Computed properties of CaPbSe2 (R-3m)

The starting structure is that of PbSe (Fm-3m), with half of the Pb replaced by Ca in one ordered arrangement.

PBEsol: plane-wave DFT (VASP), gave the structure
HSE06@PBE: hybrid DFT (GPAW), at the PBEsol geometry
MACE-MPA-0: machine-learned potential, relaxed for itself
r2SCAN: meta-GGA DFT (GPAW), at the PBEsol geometry

Computing times, on virtual CPUs of a shared server
Method | k-points | One run
PBEsol (VASP) | 8×8×8 | not given
r2SCAN (GPAW) | 8×8×8 | 8.2 min on 2 CPUs
HSE06@PBE (GPAW) | 5×5×5 | 8 min on 2 CPUs
MACE-MPA-0 | n/a | under 1 s on 1 CPU
One run is the wall time to compute the 4-atom cell from scratch, at fixed geometry with those k-points, plus any analysis of its bands, orbitals and charges, which differs between methods.

The HSE06@PBE k-mesh misses a band edge, which was reached by a step of 0.18 eV along the PBEsol bands. Spin-orbit coupling is left out of the properties listed below, though the crystal holds Pb.

data_CaPbSe2
_symmetry_space_group_name_H-M 'R-3m'
_symmetry_Int_Tables_number 166
_cell_length_a 4.233
_cell_length_b 4.233
_cell_length_c 20.983
_cell_angle_alpha 90
_cell_angle_beta 90
_cell_angle_gamma 120
loop_
_atom_site_label
_atom_site_fract_x
_atom_site_fract_y
_atom_site_fract_z
Ca1 0 0 0
Se1 0 0 0.2544
Pb1 0 0 0.5

Ca has 6 Se at 2.95 Å; Pb has 6 Se at 3.06 Å.

Property | Method and value
Band gap (eV) | PBEsol gives 1.27, HSE06@PBE gives 1.92, r2SCAN gives 1.78
Formation energy (eV/atom) | PBEsol gives −1.267, MACE-MPA-0 gives −1.283
Volume per atom (Å³) | PBEsol gives 27.13, MACE-MPA-0 gives 28.52
Bulk modulus (GPa) | PBEsol gives 53, MACE-MPA-0 gives 44
Harmonic-mean electron mass (m_e) | PBEsol gives 0.196
Harmonic-mean hole mass (m_e) | PBEsol gives 0.27

In PBEsol the gap is direct; the valence edge is mainly Se p and Pb s; the conduction edge is mainly Pb p and Se s.

At 0 K, PBEsol finds no imaginary vibration at the zone centre.